Relaxed structures: Re

In pure Re, every Re atom was replaced by Ti or Tc. Each began in the structure of Re, and the atoms and the lattice relaxed within its symmetry.

Tc (P63/mmc), relaxed in LDA (Quantum ESPRESSO):
{"group": "P6_3/mmc", "cell": {"a": 2.709, "c": 4.328}, "sites": [["Tc", "2c", "1/3", "2/3", 0.25]]}

Tc (P63/mmc), relaxed in LAK (VASP):
{"group": "P6_3/mmc", "cell": {"a": 2.769, "c": 4.448}, "sites": [["Tc", "2c", "1/3", "2/3", 0.25]]}
